Relaxed structures: SiGe

One point defect at a time was put into SiGe: Si vacancy (site 5 of 5); Ge vacancy (site 2 of 5); Si-on-Ge antisite (site 3 of 5). The perfect cell has 30 atoms. Its lattice was held, and the atoms relaxed.

SiGe (Cm), relaxed in PBEsol (GPAW):
{"group": "Cm", "cell": {"a": 6.809, "b": 3.931, "c": 16.192, "beta": 98.06}, "sites": [["Ge", "2a", 0.0508, 0.5, 0.6521], ["Ge", "2a", 0.1485, 0, 0.4453], ["Ge", "2a", 0.3507, 0, 0.0519], ["Ge", "2a", 0.4505, 0.5, 0.852], ["Ge", "2a", 0.4997, 0, 0.4989], ["Si", "2a", 0.0984, 0, 0.2952], ["Si", "2a", 0.2007, 0.5, 0.1021], ["Si", "2a", 0.2496, 0.5, 0.2487], ["Si", "2a", 0.3005, 0, 0.902], ["Si", "2a", 0.4006, 0.5, 0.7019]]}

A neutral Si vacancy (site 5 of 5) in SiGe (Cm), 30-atom cell, relaxed in PBEsol (GPAW):
29
Lattice="0 6.8092 0 5.8969 3.4046 0 -1.9656 -1.1349 -16.0316" pbc="T T T"
Si 0.023 0.013 -14.588
Si 1.962 3.361 -14.598
Si 3.892 6.828 -14.598
Ge -0.018 2.275 -13.754
Ge 1.961 5.656 -13.754
Ge 3.933 2.271 -13.735
Si -0.01 2.278 -11.305
Si 3.941 2.275 -11.284
Si 1.968 5.662 -11.305
Ge 1.96 1.132 -10.482
Ge 0.008 4.535 -10.453
Ge 3.932 4.549 -10.453
Ge 1.957 1.13 -7.978
Ge 0.023 4.533 -7.956
Ge 3.937 4.562 -7.956
Ge -0.019 -0.011 -7.05
Ge 2.002 3.385 -7.049
Ge 3.932 6.85 -7.049
Si -0.029 -0.017 -4.6
Si 2.009 3.382 -4.594
Si 3.933 6.858 -4.594
Si 0.003 2.273 -3.92
Si 1.969 5.675 -3.92
Si 3.941 2.275 -3.642
Si -0.006 2.272 -1.568
Si 1.965 5.668 -1.568
Ge 2.201 1.271 -1.012
Ge 3.932 4.235 -1.028
Ge 5.634 8.097 -1.028

A neutral Ge vacancy (site 2 of 5) in SiGe (Cm), 30-atom cell, relaxed in PBEsol (GPAW):
29
Lattice="0 6.8092 0 5.8969 3.4046 0 -1.9656 -1.1349 -16.0316" pbc="T T T"
Si 1.949 3.395 -14.36
Si -0.002 6.802 -14.338
Si 3.924 6.811 -14.338
Ge -0.023 2.257 -13.515
Ge 3.918 2.285 -13.526
Ge 1.973 5.655 -13.526
Si -0.022 2.257 -11.056
Si 1.934 5.661 -11.073
Si 3.904 9.058 -11.073
Ge -0.026 4.529 -10.261
Ge 3.895 4.519 -10.251
Ge 1.944 7.927 -10.261
Ge 0.002 4.573 -7.775
Ge 1.995 7.929 -7.775
Ge -0.359 0.254 -7.199
Ge 2.356 3.63 -7.246
Ge 3.972 6.371 -7.199
Si 2.013 3.432 -4.768
Si -0.015 0.027 -4.74
Si 3.947 6.783 -4.74
Si 0.03 2.287 -3.971
Si 1.968 5.687 -3.98
Si 3.943 9.074 -3.98
Si 0.017 2.28 -1.581
Si 1.959 5.682 -1.591
Si 3.935 9.069 -1.591
Ge 3.932 4.54 -0.781
Ge 0.002 4.548 -0.748
Ge 1.974 7.942 -0.748

A neutral Si-on-Ge antisite (site 3 of 5) in SiGe (Cm), 30-atom cell, relaxed in PBEsol (GPAW):
30
Lattice="0 6.8092 0 5.8969 3.4046 0 -1.9656 -1.1349 -16.0316" pbc="T T T"
Si -0.002 0 -14.462
Si 1.965 3.403 -14.462
Si 3.932 6.809 -14.456
Ge 0.001 2.268 -13.654
Ge 3.931 2.272 -13.654
Ge 1.963 5.673 -13.657
Si 0.003 2.268 -11.244
Si 3.931 2.273 -11.244
Si 1.963 5.673 -11.247
Ge -0.003 4.537 -10.444
Ge 3.931 4.545 -10.444
Ge 1.97 7.941 -10.444
Ge -0.03 4.522 -7.982
Ge 3.931 4.574 -7.982
Ge 1.996 7.927 -7.982
Ge 0 0 -7.14
Ge 1.966 3.404 -7.14
Si 3.931 6.809 -7.138
Si 3.931 6.809 -4.774
Si 0 0 -4.735
Si 1.966 3.404 -4.735
Si -0.003 2.272 -3.997
Si 1.969 5.677 -3.997
Si 3.932 9.075 -3.997
Si -0.003 2.272 -1.643
Si 1.968 5.676 -1.643
Si 3.932 9.075 -1.643
Ge 1.964 1.136 -0.837
Ge 0.002 4.541 -0.833
Ge 3.931 4.537 -0.837
